Monoclinic CrTiRu2O8 from first principles

This crystal was modelled from WTiRu2O8 (P2/m; itself made from RuO2 by substitution) by replacing W by Cr.

How was it computed?
We optimised the atoms and lattice with plane-wave PBEsol in VASP, keeping the symmetry. For comparison we relaxed it with the machine-learned potential PET-MAD-S 1.6.

Computing times, on virtual CPUs of a shared server
Method | k-points | One run
PBEsol (VASP) | 7×12×4 | 1.9 min on 8 CPUs
LAK (VASP) | 7×12×4 | 5.5 min on 8 CPUs
PET-MAD-S 1.6 | n/a | under 1 s on 1 CPU
One run is the wall time to compute the 12-atom cell from scratch, at fixed geometry with those k-points, plus any analysis of its bands, orbitals and charges, which differs between methods.

The density of states is a broadened average over interpolated bands, and can be 20% or more from the value at the Fermi level itself. The properties listed below are for a state without spin. A further run found that under PBEsol a magnetic state lies lower, so the missing moment comes from the set-up and isn't that functional's prediction.

Where are the atoms?
data_CrTiRu2O8
_symmetry_space_group_name_H-M 'P2/m'
_symmetry_Int_Tables_number 10
_cell_length_a 4.637
_cell_length_b 2.801
_cell_length_c 9.249
_cell_angle_alpha 90
_cell_angle_beta 91.12
_cell_angle_gamma 90
loop_
_atom_site_label
_atom_site_fract_x
_atom_site_fract_y
_atom_site_fract_z
O1 0.1984 0.5 0.5975
O2 0.1958 0.5 0.1035
O3 0.2835 0 0.3614
O4 0.7005 0 0.1493
Ti1 0 0 0
Ru1 0.4986 0.5 0.2575
Cr1 0 0 0.5

What does the calculation predict?
Property | Method and value
Formation energy (eV/atom) | PBEsol gives −1.774
Volume per atom (Å³) | PBEsol gives 10.01, PET-MAD-S 1.6 gives 10.10
Bulk modulus (GPa) | PET-MAD-S 1.6 gives 244
Density of states within 0.4 eV of E_F (states/eV per atom) | PBEsol gives 0.68

It has no band gap in PBEsol, and the states at the Fermi level are mainly Ru d, Cr d and O p.

What is known of its stability?
At 0 K, PET-MAD-S 1.6 finds it unstable, with imaginary vibration in a supercell of 48 atoms (down to 281i cm⁻¹).